Crystal record: TmSmNi17 (R3m)

The starting structure is that of SmPrCo17 (R3m), with Co replaced by Ni, and Pr replaced by Tm.

Method
VASP relaxed the atoms and the lattice in PBE, with PBE PAW potentials (Ni_pv, Sm_3, Tm_3), a 520 eV cutoff, Gaussian smearing of 0.1 eV and 4×4×4 k-points along the computed cell's own vectors. The spins are collinear and spin–orbit coupling is left out, so no moment has an orbital part. An atom's moment is the part within a sphere round it, so the atoms' moments needn't add up to the cell's.

Computing times, on virtual CPUs of a shared server
Method | k-points | Work | Runs | Total CPU time
PBE (VASP) | 4×4×4 | 1 cell of 19 atoms, relaxed | 2 | 83 min
A total includes any relaxation, mostly from another method's geometry, and further runs for band edges, spin states, other properties or references, whose cells and meshes can differ.

The 4f electrons of Sm are frozen in the core, as in Sm³⁺, so no computed moment includes theirs. By Hund's rules the free ion has 0.71 μB, from spin and orbit together, and a crystal's field can lower that. The 4f electrons of Tm are frozen in the core, as in Tm³⁺, so no computed moment includes theirs. By Hund's rules the free ion has 7 μB, from spin and orbit together, and a crystal's field can lower that. The PBE formation energy is against the pure elements, each relaxed by the same method, and has no fitted corrections. In a test on known compounds, such values lay typically 0.05 eV per atom from measured enthalpies, and over 0.18 in one case of ten. It doesn't show whether the crystal is stable against other compounds.

Structure
The crystal is trigonal (R3m). Its 19-atom cell in extended XYZ format, in Å:
19
Lattice="4.1331 2.3862 4.0105 -4.1331 2.3862 4.0105 0 -4.7725 4.0105" pbc="T T T"
Ni -1.708 -2.379 8.019
Ni -1.206 2.669 8.019
Ni 2.914 -0.29 8.019
Ni -2.914 -0.29 8.019
Ni 1.206 2.669 8.019
Ni 1.708 -2.379 8.019
Ni 0 -2.377 6.171
Ni -2.059 1.189 6.171
Ni 2.059 1.189 6.171
Ni 0 2.399 5.867
Ni 2.078 -1.199 5.867
Ni -2.078 -1.199 5.867
Ni 0 2.384 10.023
Ni 2.065 -1.192 10.023
Ni -2.065 -1.192 10.023
Ni 0 0 10.827
Ni 0 0 1.181
Sm 0 0 4.101
Tm 0 0 7.955

Spin moments in μB, without the 4f electrons of Sm and Tm, in the same order of atoms:
PBE: 0.46 0.46 0.46 0.46 0.46 0.46 0.44 0.44 0.44 0.44 0.44 0.44 0.50 0.50 0.50 0.43 0.43 −0.08 −0.12

Results
Net spin moment of the 19-atom cell, without the 4f electrons of Sm and Tm: PBE gives 7.05 μB
Formation energy: PBE gives −0.191 eV/atom
Volume: PBE gives 12.49 Å³ per atom

In PBE the state given has parallel spins, and no gap or one of under 0.1 eV. Its spins started with sizes of 1.5 μB on Ni. The crystal was relaxed from a start with parallel spins. No other order was tried, so the true one is left open. The relaxation kept the symmetry of the atoms and their starting spins. Any distortions of under 0.02 Å were then averaged out.